Cubic HfZr3Co4Fe4In4 from first principles

HfZr3Co4Fe4In4 was derived from HfCoNiIn (F-43m) by replacing 75% of the Hf by Zr in an ordered pattern, then replacing Ni by Fe.

The geometry is from r2SCAN (our DFT code, 500 eV cutoff) under symmetry constraints. Single-point runs followed with the hybrid HSE06 (our DFT code). Values from PBEsol (our DFT code) and the machine-learned potential MACE-MPA-0 follow a separate relaxation.

Computing times, on virtual CPUs of a shared AMD EPYC server
Method | k-points | One run
r2SCAN (our DFT code) | 5×5×5 | 86 s on 1 CPU
r2SCAN (GPAW) | 5×5×5 | not given
PBEsol (our DFT code) | 5×5×5 | 63 s on 1 CPU
mBEEF (VASP) | 5×5×5 | not given
HSE06 (our DFT code) | 5×5×5 | 1.8 min on 8 CPUs
MACE-MPA-0 | n/a | under 1 s on 1 CPU
PBEsol+DMFT (w2dynamics) | 6×6×6 | not given
One run is the wall time to compute the 16-atom cell from scratch, at fixed geometry with those k-points, plus any analysis of its bands, orbitals and charges, which differs between methods. DMFT's k-points and times are for primitive cells, which can have fewer atoms, and one run covers its bands and all the iterations of its loop.

The properties listed below are for a state with no moment on Co or Fe.

The crystal is cubic (P-43m). Its primitive cell in POSCAR format:
HfZr3Co4Fe4In4
1.0
0 6.2054 0
0 0 6.2054
6.2054 0 0
Co Fe In Zr Hf
4 4 4 3 1
Direct
0.749 0.749 0.751
0.749 0.251 0.249
0.251 0.749 0.249
0.251 0.251 0.751
0.251 0.251 0.249
0.251 0.749 0.751
0.749 0.251 0.751
0.749 0.749 0.249
0.5 0.5 0.5
0.5 0 0
0 0.5 0
0 0 0.5
0 0 0
0 0.5 0.5
0.5 0 0.5
0.5 0.5 0

Band gap (eV): r2SCAN gives 0.00, HSE06 gives 0.83, PBEsol gives 0.00
Formation energy (eV/atom): r2SCAN gives −0.040, PBEsol gives −0.203, MACE-MPA-0 gives −0.129
Volume per atom (Å³): r2SCAN gives 14.93, PBEsol gives 14.64, MACE-MPA-0 gives 15.80
Bulk modulus (GPa): PBEsol gives 176, MACE-MPA-0 gives 127
Harmonic-mean hole mass (m_e): HSE06 gives 0.31
Shear modulus (GPa): PBEsol gives 90, MACE-MPA-0 gives 60
Debye temperature from elasticity (K): PBEsol gives 413, MACE-MPA-0 gives 341
Highest TO phonon at Γ (cm⁻¹): PBEsol gives 245, MACE-MPA-0 gives 211

It has no band gap in r2SCAN. Dynamical mean-field theory (PBEsol+DMFT in w2dynamics; U = 7.3 eV and J = 0.88 eV on Co d; U = 6.6 eV and J = 0.82 eV on Fe d) describes the paramagnet at 600 K. Such results depend on U and J. The paramagnet is a Fermi liquid. It has a mass enhancement of 1.7 and no large unscreened d moment.

At 0 K, PBEsol finds no imaginary vibration at the zone centre.